Tetragonal Nb7Ge from first principles

Nb7Ge was modelled from V7Si (I4/mmm) by replacing V by Nb, then replacing Si by Ge.

How was it computed?
The geometry is from r2SCAN (VASP, 500 eV cutoff) under symmetry constraints. Values from PBEsol (GPAW), the machine-learned potential MACE-MPA-0 and AM05 (VASP) follow a separate relaxation.

Computing times, on virtual CPUs of a shared AMD EPYC server
Method | k-points | One run
r2SCAN (VASP) | 8×8×8 | not given
PBEsol (GPAW) | 8×8×8 | 2.3 min on 6 CPUs
AM05 (VASP) | 8×8×8 | not given
MACE-MPA-0 | n/a | under 1 s on 1 CPU
One run is the wall time to compute the 8-atom cell from scratch, at fixed geometry with those k-points, plus any analysis of its bands, orbitals and charges, which differs between methods.

Optical values are for the mean permittivity over polarisations, from direct transitions, broadened by 0.1 eV or more, and lack excitons, local fields and phonons. They have a k-mesh of their own (12×12×12), which can leave them a few per cent off. Free electrons have Gaussian fillings of 0.2 eV here, and an assumed damping of 0.1 eV. In tests on known metals, the reflectance of orange or red light was typically 5 points off, but up to 30 in coloured ones such as copper and gold. In tests on known crystals, the index and extinction at 193 nm were typically 0.1 off, and at times 0.6.

Where are the atoms?
The crystal is tetragonal (I4/mmm). Its primitive cell in POSCAR format:
Nb7Ge
1.0
0 -4.6532 0
-4.6532 0 0
2.3266 -2.3266 -6.5248
Ge Nb
1 7
Direct
0.5 0.5 0
0 0 0
0.2496 0.7504 0.5007
0.7504 0.2496 0.4993
0.6265 0.8735 0.747
0.3735 0.1265 0.253
0.1265 0.3735 0.747
0.8735 0.6265 0.253

What does the calculation predict?
Formation energy (eV/atom): r2SCAN gives −0.077, PBEsol gives −0.080, MACE-MPA-0 gives −0.081, AM05 gives −0.080
Volume per atom (Å³): r2SCAN gives 17.66, PBEsol gives 17.15, MACE-MPA-0 gives 17.67, AM05 gives 17.11
Reflectance at 589 nm (%): r2SCAN gives 62.3, PBEsol gives 61.5
Refractive index at 589 nm: r2SCAN gives 2.69, PBEsol gives 2.76
Extinction coefficient at 193 nm: r2SCAN gives 2.92, PBEsol gives 2.71
Bulk modulus (GPa): MACE-MPA-0 gives 181

It has no band gap in r2SCAN, and the states at the Fermi level are mainly Nb d. The tight-binding model GFN1-xTB has no result, as its cell changes shape by over a third as it relaxes.

What is known of its stability?
At 0 K, MACE-MPA-0 finds no imaginary vibration in a supercell of 64 atoms.